Hg8SeTe7 (Pmm2)

The starting structure is that of HgTe (F-43m), with 1/8 of the Te replaced by Se in one ordered arrangement.

We optimised the atoms and lattice with plane-wave r2SCAN in VASP, keeping the symmetry. For comparison we relaxed it with PBEsol (VASP) and the machine-learned potential PET-OMAD-S.

Computing times, on virtual CPUs of a shared Intel Xeon server
Method | k-points | One run
r2SCAN (VASP) | 6×3×2 | 4.7 min on 6 CPUs
PBEsol (VASP) | 6×3×2 | 4.6 min on 2 CPUs
HSEsol (VASP) | 3×2×1 | 4.7 min on 8 CPUs
PET-OMAD-S | n/a | under 1 s on 1 CPU
One run is the wall time to compute the 16-atom cell from scratch, at fixed geometry with those k-points, plus any analysis of its bands, orbitals and charges, which differs between methods.

data_Hg8SeTe7
_symmetry_space_group_name_H-M 'Pmm2'
_symmetry_Int_Tables_number 25
_cell_length_a 4.623
_cell_length_b 9.253
_cell_length_c 13.025
_cell_angle_alpha 90
_cell_angle_beta 90
_cell_angle_gamma 90
loop_
_atom_site_label
_atom_site_fract_x
_atom_site_fract_y
_atom_site_fract_z
Se1 0.5 0.5 0.3756
Te1 0.5 0 0.3741
Te2 0 0.2536 0.6207
Te3 0.5 0 0.8757
Te4 0.5 0.5 0.8741
Te5 0 0.2534 0.1291
Hg1 0 0 0.0048
Hg2 0.5 0.2601 0.2561
Hg3 0 0 0.4997
Hg4 0 0.5 0.4888
Hg5 0.5 0.2496 0.7478
Hg6 0 0.5 0.9999

Formation energy (eV/atom): r2SCAN gives −0.195, PBEsol gives −0.147, PET-OMAD-S gives −0.139
Volume per atom (Å³): r2SCAN gives 34.82, PBEsol gives 33.88, PET-OMAD-S gives 33.89

It has no band gap in r2SCAN.

At 0 K, PET-OMAD-S finds a vibration that is very soft or unstable.